Relaxed structures: Co2NiSi6

In Co2NiSi6, every Co atom was replaced by V, Ru, Pd or Pt. Each began in the structure of Co2NiSi6, and the atoms and the lattice relaxed within its symmetry.

Ru2NiSi6 (Immm), held on the lattice of Co2NiSi6, relaxed in PBEsol (Quantum ESPRESSO):
{"group": "Immm", "cell": {"a": 3.76, "b": 5.334, "c": 11.293}, "sites": [["Ni", "2a", 0, 0, 0], ["Ru", "4i", 0, 0, 0.3465], ["Si", "4h", 0, 0.2805, 0.5], ["Si", "8l", 0, 0.2353, 0.1672]]}
